Crystal record: MgZnCd2O4 (Cmc21)

MgZnCd2O4 was derived from MgZn3O4 (Cmc21; itself made from ZnO by substitution) by replacing 66.7% of the Zn by Cd in an ordered pattern.

Method
r2SCAN: meta-GGA DFT (VASP), gave the structure
HSE06@PBE: hybrid DFT (GPAW), at the r2SCAN geometry
PBEsol: plane-wave DFT (Quantum ESPRESSO), relaxed for itself

Computing times, on virtual CPUs of a shared server
Method | k-points | One run
r2SCAN (VASP) | 5×5×5 | not given
r2SCAN (GPAW) | 5×5×5 | 19 min on 8 CPUs
PBEsol (Quantum ESPRESSO) | 5×5×5 | not given
r2SCAN+rVV10 (VASP) | 5×5×5 | not given
HSE06@PBE (GPAW) | 3×3×3 | 11 min on 6 CPUs
One run is the wall time to compute the 16-atom cell from scratch, at fixed geometry with those k-points, plus any analysis of its bands, orbitals and charges, which differs between methods.

Structure
{"space_group": "Cmc21 (No. 36)", "abc_angstrom": [6.779, 12.021, 5.486], "angles": [90, 90, 90], "sites": [["O", "8b", 0.2479, 0.1581, 0.4063], ["O", "4a", 0, 0.0676, 0.8572], ["O", "4a", 0, 0.4318, 0.3551], ["Mg", "4a", 0, 0.0808, 0.502], ["Cd", "8b", 0.2503, 0.3367, 0.4989], ["Zn", "4a", 0, 0.5822, 0.4966]]}

Stability
At 0 K, the machine-learned potential MACE-MPA-0 finds no imaginary vibration at the zone centre. Its r2SCAN energy of mixing from MgZn3O4 and MgCd3O4 in the Cmc21 structure is +6 meV/atom.

Properties
Band gap (eV): r2SCAN gives 1.01, HSE06@PBE gives 2.08, PBEsol gives 0.54
Formation energy (eV/atom): r2SCAN gives −1.729, PBEsol gives −1.532
Volume per atom (Å³): r2SCAN gives 13.97, PBEsol gives 13.87
Harmonic-mean electron mass (m_e): r2SCAN gives 0.195, PBEsol gives 0.133
Harmonic-mean hole mass (m_e): r2SCAN gives 0.66, PBEsol gives 0.44

In r2SCAN the gap is direct; the valence edge is mainly O p and Zn d; the conduction edge is mainly Cd s and O s.